Hexagonal NbWN2Br2 from first principles

This crystal was modelled from NbMoN2I2 (P-6m2; itself made from MoSe2 by substitution) by replacing I by Br, then replacing Mo by W.

Method
VASP relaxed the cell in PBEsol, with PBE PAW potentials (N, Br, Nb_sv, W_sv), a 520 eV cutoff, Gaussian smearing of 0.1 eV. That geometry also served for r2SCAN (Quantum ESPRESSO). A copy was also relaxed with the machine-learned potential PET-OMat-S.

Computing times, on virtual CPUs of a shared server
Method | k-points | One run
PBEsol (VASP) | 13×13×3 | not given
r2SCAN (Quantum ESPRESSO) | 13×13×3 | 6.9 min on 6 CPUs
PET-OMat-S | n/a | under 1 s on 1 CPU
One run is the wall time to compute the 6-atom cell from scratch, at fixed geometry with those k-points, plus any analysis of its bands, orbitals and charges, which differs between methods.

A machine-learned potential finds that this structure, once disturbed, distorts and gains at least 328 meV per atom. The density of states is a broadened average over interpolated bands, and can be 20% or more from the value at the Fermi level itself. The formation energy's elemental references include the Br2 molecule.

Properties
Method | Formation energy (eV/atom) | Volume per atom (Å³) | Density of states at E_F (states/eV per atom)
PBEsol | 0.023 | 15.15 | 0.75
PET-OMat-S | 0.156 | 16.13 | n/a
r2SCAN | n/a | n/a | 0.69

It has no band gap in PBEsol, and the states at the Fermi level are mainly W d and Nb d.

Stability
At 0 K, PET-OMat-S finds it unstable, with imaginary vibration at the zone centre (down to 142i cm⁻¹). In PBEsol it is unstable against its elements.

Structure
The crystal is hexagonal (P-6m2). Its primitive cell in extended XYZ format, in Å:
6
Lattice="3.1079 0 0 -1.554 2.6916 0 0 0 10.8641" pbc="T T T"
N 1.554 0.897 1.109
N 1.554 0.897 9.756
Nb 0 1.794 0
W 1.554 0.897 5.432
Br 0 1.794 7.347
Br 0 1.794 3.517